Relaxed structures: NbFeSb

In NbFeSb, every Fe atom was replaced by Co or Ru. Each began in the structure of NbFeSb, and the atoms and the lattice relaxed within its symmetry.

NbFeSb (F-43m), relaxed in LDA (Quantum ESPRESSO):
{"group": "F-43m", "cell": {"a": 5.848}, "sites": [["Fe", "4c", 0.25, 0.25, 0.25], ["Nb", "4a", 0, 0, 0], ["Sb", "4b", 0, 0, 0.5]]}

NbRuSb (F-43m), held on the lattice of NbFeSb, relaxed in PBEsol (VASP):
{"group": "F-43m", "cell": {"a": 5.888}, "sites": [["Nb", "4a", 0, 0, 0], ["Ru", "4c", 0.25, 0.25, 0.25], ["Sb", "4b", 0, 0, 0.5]]}

NbRuSb (F-43m), held on the lattice of NbFeSb, relaxed in LDA (Quantum ESPRESSO):
{"group": "F-43m", "cell": {"a": 5.848}, "sites": [["Nb", "4a", 0, 0, 0], ["Ru", "4c", 0.25, 0.25, 0.25], ["Sb", "4b", 0, 0, 0.5]]}
